Magnetic moments of EuIr6Ge4 (P-6m2)

The starting structure is that of HoRh6Ge4 (P-6m2), with Ho replaced by Eu, and Rh replaced by Ir.

VASP relaxed the atoms and the lattice in PBE+U, with PBE PAW potentials (Ge_d, Eu, Ir), a 520 eV cutoff, Gaussian smearing of 0.1 eV, U = 6 eV on Eu f and 4×4×7 k-points along the computed cell's own vectors. The spins are collinear and spin–orbit coupling is left out, so no moment has an orbital part. An atom's moment is the part within a sphere round it, so the atoms' moments needn't add up to the cell's. In a test, a search of spin orders like the one below ended with antiparallel spins for three in four known antiferromagnets, and with parallel ones for seven in eight ferromagnets.

Computing times, on virtual CPUs of a shared Intel Xeon server
Method | k-points | Work | Runs | Total CPU time
PBE+U (VASP) | 4×4×7 | 1 cell of 11 atoms, relaxed | 6 | 36 h
A total includes any relaxation, mostly from another method's geometry, and further runs for band edges, spin states, other properties or references, whose cells and meshes can differ.

The PBE+U formation energy is against the pure elements, each relaxed by the same method, and has no fitted corrections. In a test on known compounds, such values lay typically 0.05 eV per atom from measured enthalpies, and over 0.18 in one case of ten. It doesn't show whether the crystal is stable against other compounds.

Net spin moment of the 11-atom cell: PBE+U gives 6.95 μB
Formation energy: PBE+U gives −0.395 eV/atom
Volume: PBE+U gives 16.29 Å³ per atom

In PBE+U the state given has parallel spins, and no gap or one of under 0.1 eV. Its spins started with sizes of 7 μB on Eu. The crystal was first relaxed from a start with parallel spins, and two other patterns of signs were then tried at that geometry. The first state is the one given. The nearest other had antiparallel spins that cancel, and lay within 1 meV per atom of Eu of it, above or below. So small a difference leaves the true order open. The relaxation kept the symmetry of the atoms and their starting spins. Any distortions of under 0.02 Å were then averaged out.

The crystal is hexagonal (P-6m2). Its 11-atom cell in extended XYZ format, in Å:
11
Lattice="7.2462 0 0 -3.6231 6.2754 0 0 0 3.9412" pbc="T T T"
Ge 5.128 1.223 1.971
Ge 3.623 3.83 1.971
Ge 2.118 1.223 1.971
Ge 0 4.184 0
Eu 0 0 0
Ir 2.179 2.925 0
Ir 3.623 0.425 0
Ir 5.067 2.925 0
Ir -1.43 5.009 1.971
Ir 0 2.532 1.971
Ir 1.43 5.009 1.971

Spin moments in μB, in the same order of atoms:
PBE+U: 0.00 0.00 0.00 0.00 6.67 0.00 0.00 0.00 −0.02 −0.02 −0.02